Relaxed structures: FeSi

The crystal structure of FeSi was changed from P213 to P6/mmm, rocksalt or C2/m. The composition was held, and the atoms and the lattice relaxed within each structure's symmetry.

FeSi (Fm-3m), spin-polarized, not the ground state, unstable to distortion according to a learned potential, relaxed in PBE:
{"group": "Fm-3m", "cell": {"a": 4.714}, "sites": [["Fe", "4a", 0, 0, 0], ["Si", "4b", 0, 0, 0.5]]}

FeSi (C2/m), spin-polarized, relaxed in PBE:
{"group": "C2/m", "cell": {"a": 11.208, "b": 3.768, "c": 4.768, "beta": 104.05}, "sites": [["Fe", "2a", 0, 0, 0], ["Fe", "2c", 0, 0, 0.5], ["Fe", "4i", 0.2071, 0, 0.3415], ["Si", "4i", 0.0714, 0.5, 0.3038], ["Si", "4i", 0.1912, 0, 0.8403]]}
